GaSiGe2 (P1)

This crystal was derived from SnSiGe2 (P2; itself made from Sn by substitution) by replacing Sn by Ga, then rearranging the Si and Ga atoms into a pattern of space group P1.

LDA: plane-wave DFT (GPAW), gave the structure
MACE-MPA-0: machine-learned potential, relaxed for itself

Computing times, on virtual CPUs of a shared server
Method | k-points | One run
LDA (GPAW) | 6×5×5 | 4.1 min on 2 CPUs
MS2 (GPAW) | 6×5×5 | 2.2 min on 8 CPUs
MACE-MPA-0 | n/a | under 1 s on 1 CPU
One run is the wall time to compute the 16-atom cell from scratch, at fixed geometry with those k-points, plus any analysis of its bands, orbitals and charges, which differs between methods.

The density of states is a broadened average over interpolated bands, and can be 20% or more from the value at the Fermi level itself. The k-mesh alone can make changes of about 3% in the density of states, so its trend here is hardly resolved.

The crystal is triclinic (P1). Its primitive cell in fractional coordinates:
a, b, c = 5.512, 7.048, 7.056 Å; α, β, γ = 90.31°, 89.91°, 89.94°
Si 0.1002 0.2419 0.7512
Si 0.3757 0.7494 0.741
Si 0.6339 0.2498 0.7405
Si 0.0111 0.0077 0.9969
Ga 0.8767 0.7569 0.755
Ga 0.2467 0.4984 0.9791
Ga 0.5076 0.0009 0.9823
Ga 0.7445 0.4934 0.9961
Ge 0.8757 0.2433 0.2422
Ge 0.1221 0.7553 0.237
Ge 0.3767 0.2535 0.2456
Ge 0.6175 0.7494 0.2444
Ge 0.7463 0.0023 0.4956
Ge 0.0103 0.4963 0.4994
Ge 0.2443 0 0.5081
Ge 0.5107 0.5015 0.5074

Property | Method and value
Formation energy (eV/atom) | LDA gives 0.169, MACE-MPA-0 gives 0.212
Volume per atom (Å³) | LDA gives 17.13, MACE-MPA-0 gives 18.35
Bulk modulus (GPa) | MACE-MPA-0 gives 56
Density of states within 0.4 eV of E_F (states/eV per atom) | LDA gives 0.34

It has no band gap in LDA. With 8×6×6 k-points in place of 6×5×5, LDA gives a density of states within 0.4 eV of E_F of 0.39 states/eV per atom.

At 0 K, MACE-MPA-0 finds no imaginary vibration in a supercell of 32 atoms. In LDA another ordering, of space group P-1, lies 6 meV/atom lower.